Monoclinic LaAg3Zn from first principles

LaAg3Zn was modelled from LaAg3Ga (Cm) by replacing Ga by Zn.

The DFT code relaxed the cell in PBEsol, with the DFT code's soft PAW datasets, plane waves to 420 eV, Gaussian smearing of 0.1 eV. A copy was also relaxed with r2SCAN+SOC.

Computing times, on virtual CPUs of a shared AMD EPYC server
Method | k-points | One run
PBEsol | 9×9×10 | 1.9 min on 1 CPU
r2SCAN+SOC | 9×9×10 | 3 min on 2 CPUs
One run is the wall time to compute the 5-atom cell from scratch, at fixed geometry with those k-points, plus any analysis of its bands, orbitals and charges, which differs between methods.

The plasma energy is the unscreened one, from the bands' slopes on the Fermi surface, which was sampled on a fine grid of its own, and not on the k-mesh. It is not the plasmon's energy, which is shifted by transitions between bands. Among metals that have been measured, Drude fits to optical data mostly come within 10% of such values for simple and noble metals. They are up to about 40% lower for transition metals and their compounds, and lower still for strongly correlated ones. The mean over directions is a root mean square. The resistivity is only the part that phonons cause in a perfect, ordered crystal, by the Boltzmann equation with harmonic phonons and no thermal expansion. In tests, half of 74 compounds measured 1.1 to 2 times r2SCAN's value, or 1.2 to 2.1 times PBEsol's, in part from their defects. A quarter measured more, carbides often several times as much, and a few about a third less than was computed. The mean over directions is the inverse of the mean conductivity, and is near a polycrystal's value.

The crystal is monoclinic (Cm). Its primitive cell in JSON:
{"lattice_angstrom": [[3.8825, -3.2363, 0.0086], [3.8825, 3.2363, 0.0086], [-2.918, 0.0, 4.0542]], "species": ["Zn", "Ag", "Ag", "Ag", "La"], "fractional": [[0.7035, 0.7035, 0.2415], [0.3169, 0.3169, 0.7939], [0.2904, 0.6995, 0.4864], [0.6995, 0.2904, 0.4864], [0.0048, 0.0048, 0.0037]]}

Property | Method and value
Formation energy (eV/atom) | PBEsol gives −0.212, r2SCAN+SOC gives −0.224
Volume per atom (Å³) | PBEsol gives 20.41, r2SCAN+SOC gives 21.26
Resistivity from phonons at 300 K (mean over directions), in μΩ cm | PBEsol gives 35.2
Drude plasma energy (mean over directions), in eV | PBEsol gives 4.27

It has no band gap in PBEsol. The hybrid HSE06 in a DFT program has no result, as it relaxes the crystal to another structure.

At 0 K, PBEsol finds no imaginary vibration in a supercell of 40 atoms.